Relaxed structures: LaTiSb2

One point defect at a time was put into LaTiSb2: Ti vacancy; La vacancy; Ti-on-La antisite. The perfect cell has 32 atoms. Its lattice was held, and the atoms relaxed.

LaTiSb2 (P4/nmm), relaxed in PBEsol:
{"group": "P4/nmm", "origin": 2, "cell": {"a": 4.249, "c": 11.329}, "sites": [["La", "2c", 0.25, 0.25, 0.2748], ["Sb", "2b", 0.25, 0.75, 0.5], ["Sb", "2c", 0.25, 0.25, 0.8369], ["Ti", "2a", 0.25, 0.75, 0]]}

A neutral Ti vacancy in LaTiSb2 (P4/nmm), 32-atom cell, relaxed in r2SCAN:
{"group": "I-4m2", "cell": {"a": 8.611, "c": 23.05}, "sites": [["La", "8i", 0, 0.2487, 0.3618], ["La", "8i", 0, 0.2528, 0.863], ["Sb", "2c", 0, 0.5, 0.25], ["Sb", "2d", 0, 0.5, 0.75], ["Sb", "4e", 0, 0, 0.2491], ["Sb", "8h", 0.2499, 0.2501, 0.75], ["Sb", "8i", 0, 0.2459, 0.5753], ["Sb", "8i", 0, 0.2527, 0.0809], ["Ti", "2a", 0, 0, 0], ["Ti", "4f", 0, 0.5, 0.5012], ["Ti", "8g", 0.2429, 0.2429, 0]]}

A neutral Ti vacancy in LaTiSb2 (P4/nmm), 32-atom cell, relaxed in PBEsol:
{"group": "I-4m2", "cell": {"a": 8.499, "c": 22.659}, "sites": [["La", "8i", 0, 0.2492, 0.8626], ["La", "8i", 0, 0.2531, 0.3635], ["Sb", "2c", 0, 0.5, 0.25], ["Sb", "2d", 0, 0.5, 0.75], ["Sb", "4e", 0, 0, 0.2508], ["Sb", "8h", 0.2498, 0.2502, 0.25], ["Sb", "8i", 0, 0.2453, 0.0768], ["Sb", "8i", 0, 0.252, 0.5823], ["Ti", "2b", 0, 0, 0.5], ["Ti", "4f", 0, 0.5, 0.0009], ["Ti", "8g", 0.2439, 0.2439, 0.5]]}

A neutral La vacancy in LaTiSb2 (P4/nmm), 32-atom cell, relaxed in r2SCAN:
{"group": "I4mm", "cell": {"a": 8.611, "c": 23.05}, "sites": [["La", "2a", 0, 0, 0.6368], ["La", "4b", 0, 0.5, 0.1378], ["La", "8c", 0.2497, 0.2497, 0.3622], ["Sb", "2a", 0, 0, 0.4205], ["Sb", "2a", 0, 0, 0.9249], ["Sb", "4b", 0, 0.5, 0.4195], ["Sb", "8c", 0.2498, 0.2498, 0.0789], ["Sb", "8d", 0, 0.2466, 0.2484], ["Sb", "8d", 0, 0.2499, 0.7506], ["Ti", "8d", 0, 0.2499, 0.4998], ["Ti", "8d", 0, 0.2564, 0.0015]]}

A neutral La vacancy in LaTiSb2 (P4/nmm), 32-atom cell, relaxed in PBEsol:
{"group": "I4mm", "cell": {"a": 8.499, "c": 22.659}, "sites": [["La", "2a", 0, 0, 0.6362], ["La", "4b", 0, 0.5, 0.137], ["La", "8c", 0.2497, 0.2497, 0.3628], ["Sb", "2a", 0, 0, 0.4192], ["Sb", "2a", 0, 0, 0.9212], ["Sb", "4b", 0, 0.5, 0.4186], ["Sb", "8c", 0.2483, 0.2483, 0.0809], ["Sb", "8d", 0, 0.2473, 0.2481], ["Sb", "8d", 0, 0.2503, 0.7504], ["Ti", "8d", 0, 0.2495, 0.5003], ["Ti", "8d", 0, 0.2532, 0.0013]]}

A neutral Ti-on-La antisite in LaTiSb2 (P4/nmm), 32-atom cell, relaxed in r2SCAN:
{"group": "I4mm", "cell": {"a": 8.611, "c": 23.05}, "sites": [["La", "2a", 0, 0, 0.6371], ["La", "4b", 0, 0.5, 0.1375], ["La", "8c", 0.2484, 0.2484, 0.3606], ["Sb", "2a", 0, 0, 0.4236], ["Sb", "2a", 0, 0, 0.9195], ["Sb", "4b", 0, 0.5, 0.4201], ["Sb", "8c", 0.2422, 0.2422, 0.0828], ["Sb", "8d", 0, 0.2436, 0.2445], ["Sb", "8d", 0, 0.2484, 0.7484], ["Ti", "2a", 0, 0, 0.1448], ["Ti", "8d", 0, 0.2481, 0.0007], ["Ti", "8d", 0, 0.2546, 0.503]]}

A neutral Ti-on-La antisite in LaTiSb2 (P4/nmm), 32-atom cell, relaxed in PBEsol:
{"group": "I4mm", "cell": {"a": 8.499, "c": 22.659}, "sites": [["La", "2a", 0, 0, 0.6362], ["La", "4b", 0, 0.5, 0.1368], ["La", "8c", 0.248, 0.248, 0.3613], ["Sb", "2a", 0, 0, 0.4235], ["Sb", "2a", 0, 0, 0.9163], ["Sb", "4b", 0, 0.5, 0.419], ["Sb", "8c", 0.2404, 0.2404, 0.085], ["Sb", "8d", 0, 0.2444, 0.2444], ["Sb", "8d", 0, 0.249, 0.7483], ["Ti", "2a", 0, 0, 0.1401], ["Ti", "8d", 0, 0.2459, 0.0004], ["Ti", "8d", 0, 0.2562, 0.5037]]}
